Relaxed structures: Li2BaAs2

In Li2BaAs2, a fraction x of the As atoms was replaced by P. Every composition used one cell of 10 atoms with 4 of these sites, and the atoms and the lattice relaxed.

Li2BaAs2 (I4/mmm), relaxed in PBEsol (GPAW):
{"group": "I4/mmm", "cell": {"a": 4.511, "c": 10.616}, "sites": [["As", "4e", 0, 0, 0.3809], ["Ba", "2a", 0, 0, 0], ["Li", "4d", 0, 0.5, 0.25]]}

Li2BaAs2 (started in I4/mmm), relaxed in LDA (VASP):
{"group": "Fmmm", "cell": {"a": 6.299, "b": 6.3, "c": 10.403}, "sites": [["As", "8i", 0, 0, 0.3796], ["Ba", "4a", 0, 0, 0], ["Li", "8f", 0.25, 0.25, 0.25]]}

Li2BaAs2 (started in I4/mmm), relaxed in r2SCAN (GPAW):
{"group": "Fmmm", "cell": {"a": 6.449, "b": 6.451, "c": 10.714}, "sites": [["As", "8i", 0, 0, 0.3817], ["Ba", "4a", 0, 0, 0], ["Li", "8f", 0.25, 0.25, 0.25]]}

Li2BaAs2 (started in I4/mmm), relaxed in r2SCANh (VASP):
{"group": "Fmmm", "cell": {"a": 6.413, "b": 6.419, "c": 10.635}, "sites": [["As", "8i", 0, 0, 0.3816], ["Ba", "4a", 0, 0, 0], ["Li", "8f", 0.25, 0.25, 0.25]]}

Li2BaAs2 (started in I4/mmm), relaxed in vdW-DF-cx (SIESTA):
{"group": "Fmmm", "cell": {"a": 6.417, "b": 6.419, "c": 10.715}, "sites": [["As", "8i", 0, 0, 0.3798], ["Ba", "4a", 0, 0, 0], ["Li", "8f", 0.25, 0.25, 0.25]]}

Li4Ba2As3P (Amm2), relaxed in LDA (VASP):
{"group": "Amm2", "cell": {"a": 6.269, "b": 6.266, "c": 10.26}, "sites": [["As", "2a", 0, 0, 0.3791], ["As", "2a", 0, 0, 0.6227], ["As", "2b", 0.5, 0, 0.884], ["Ba", "2a", 0, 0, 0.9998], ["Ba", "2b", 0.5, 0, 0.502], ["Li", "8f", 0.2552, 0.2447, 0.2487], ["P", "2b", 0.5, 0, 0.1174]]}

Li4Ba2As3P (Amm2), relaxed in r2SCAN (GPAW):
{"group": "Amm2", "cell": {"a": 6.416, "b": 6.413, "c": 10.577}, "sites": [["As", "2a", 0, 0, 0.381], ["As", "2a", 0, 0, 0.6202], ["As", "2b", 0.5, 0, 0.8859], ["Ba", "2a", 0, 0, 0.9995], ["Ba", "2b", 0.5, 0, 0.5025], ["Li", "8f", 0.2547, 0.2447, 0.2489], ["P", "2b", 0.5, 0, 0.1154]]}

Li4Ba2As3P (Amm2), relaxed in HSE06 (VASP):
{"group": "Amm2", "cell": {"a": 6.368, "b": 6.367, "c": 10.494}, "sites": [["As", "2a", 0, 0, 0.3811], ["As", "2a", 0, 0, 0.6202], ["As", "2b", 0.5, 0, 0.8863], ["Ba", "2a", 0, 0, 0.9995], ["Ba", "2b", 0.5, 0, 0.5023], ["Li", "8f", 0.2549, 0.2446, 0.2488], ["P", "2b", 0.5, 0, 0.1155]]}

Li2BaAsP (Fmm2), relaxed in PBEsol (GPAW):
{"group": "Fmm2", "cell": {"a": 6.308, "b": 6.31, "c": 10.337}, "sites": [["As", "4a", 0, 0, 0.3847], ["Ba", "4a", 0, 0, 0.002], ["Li", "8b", 0.25, 0.25, 0.2476], ["P", "4a", 0, 0, 0.618]]}

Li2BaAsP (Fmm2), relaxed in LDA (VASP):
{"group": "Fmm2", "cell": {"a": 6.232, "b": 6.233, "c": 10.13}, "sites": [["As", "4a", 0, 0, 0.3832], ["Ba", "4a", 0, 0, 0.0023], ["Li", "8b", 0.25, 0.25, 0.2477], ["P", "4a", 0, 0, 0.6191]]}

Li2BaAsP (Fmm2), relaxed in r2SCAN (GPAW):
{"group": "Fmm2", "cell": {"a": 6.379, "b": 6.38, "c": 10.442}, "sites": [["As", "4a", 0, 0, 0.3852], ["Ba", "4a", 0, 0, 0.002], ["Li", "8b", 0.25, 0.25, 0.2479], ["P", "4a", 0, 0, 0.6171]]}

Li2BaAsP (started in Fmm2), relaxed in r2SCAN-L (VASP):
{"group": "I4mm", "cell": {"a": 4.474, "c": 10.359}, "sites": [["As", "2a", 0, 0, 0.384], ["Ba", "2a", 0, 0, 0.0021], ["Li", "4b", 0, 0.5, 0.2478], ["P", "2a", 0, 0, 0.6184]]}

Li2BaAsP (Fmm2), relaxed in HSE06 (VASP):
{"group": "Fmm2", "cell": {"a": 6.327, "b": 6.331, "c": 10.364}, "sites": [["As", "4a", 0, 0, 0.6147], ["Ba", "4a", 0, 0, 0.9977], ["Li", "8b", 0.25, 0.25, 0.2522], ["P", "4a", 0, 0, 0.3832]]}

Li2BaAsP (Fmm2), relaxed in vdW-DF-cx (SIESTA):
{"group": "Fmm2", "cell": {"a": 6.345, "b": 6.347, "c": 10.441}, "sites": [["As", "4a", 0, 0, 0.3834], ["Ba", "4a", 0, 0, 0.0024], ["Li", "8b", 0.25, 0.25, 0.2477], ["P", "4a", 0, 0, 0.6188]]}

Li4Ba2AsP3 (Amm2), relaxed in LDA (VASP):
{"group": "Amm2", "cell": {"a": 6.201, "b": 6.198, "c": 9.981}, "sites": [["As", "2a", 0, 0, 0.3808], ["Ba", "2a", 0, 0, 0.0028], ["Ba", "2b", 0.5, 0, 0.4991], ["Li", "8f", 0.255, 0.2445, 0.7489], ["P", "2a", 0, 0, 0.6198], ["P", "2b", 0.5, 0, 0.1145], ["P", "2b", 0.5, 0, 0.8874]]}

Li4Ba2AsP3 (Amm2), relaxed in r2SCAN (GPAW):
{"group": "Amm2", "cell": {"a": 6.346, "b": 6.342, "c": 10.303}, "sites": [["As", "2a", 0, 0, 0.3834], ["Ba", "2a", 0, 0, 0.0025], ["Ba", "2b", 0.5, 0, 0.4987], ["Li", "8f", 0.2544, 0.2446, 0.749], ["P", "2a", 0, 0, 0.618], ["P", "2b", 0.5, 0, 0.1125], ["P", "2b", 0.5, 0, 0.8891]]}

Li4Ba2AsP3 (Amm2), relaxed in HSE06 (VASP):
{"group": "Amm2", "cell": {"a": 6.293, "b": 6.293, "c": 10.218}, "sites": [["As", "2a", 0, 0, 0.3833], ["Ba", "2a", 0, 0, 0.0029], ["Ba", "2b", 0.5, 0, 0.4988], ["Li", "8f", 0.2546, 0.2445, 0.749], ["P", "2a", 0, 0, 0.6177], ["P", "2b", 0.5, 0, 0.1121], ["P", "2b", 0.5, 0, 0.8893]]}

Li2BaP2 (Fmmm), relaxed in PBEsol (GPAW) (doubtful):
{"group": "Fmmm", "cell": {"a": 6.237, "b": 6.239, "c": 10.044}, "sites": [["Ba", "4a", 0, 0, 0], ["Li", "8f", 0.25, 0.25, 0.25], ["P", "8i", 0, 0, 0.3863]]}

Li2BaP2 (started in Fmmm), relaxed in LDA (VASP):
{"group": "I4/mmm", "cell": {"a": 4.361, "c": 9.81}, "sites": [["Ba", "2a", 0, 0, 0], ["Li", "4d", 0, 0.5, 0.25], ["P", "4e", 0, 0, 0.385]]}

Li2BaP2 (Fmmm), relaxed in r2SCAN (GPAW):
{"group": "Fmmm", "cell": {"a": 6.31, "b": 6.311, "c": 10.154}, "sites": [["Ba", "4a", 0, 0, 0], ["Li", "8f", 0.25, 0.25, 0.25], ["P", "8i", 0, 0, 0.3869]]}

Li2BaP2 (Fmmm), relaxed in r2SCAN-L (VASP):
{"group": "Fmmm", "cell": {"a": 6.254, "b": 6.261, "c": 10.042}, "sites": [["Ba", "4a", 0, 0, 0], ["Li", "8f", 0.25, 0.25, 0.25], ["P", "8i", 0, 0, 0.3859]]}

Li2BaP2 (Fmmm), relaxed in HSE06 (VASP):
{"group": "Fmmm", "cell": {"a": 6.255, "b": 6.258, "c": 10.068}, "sites": [["Ba", "4a", 0, 0, 0], ["Li", "8f", 0.25, 0.25, 0.25], ["P", "8i", 0, 0, 0.3871]]}
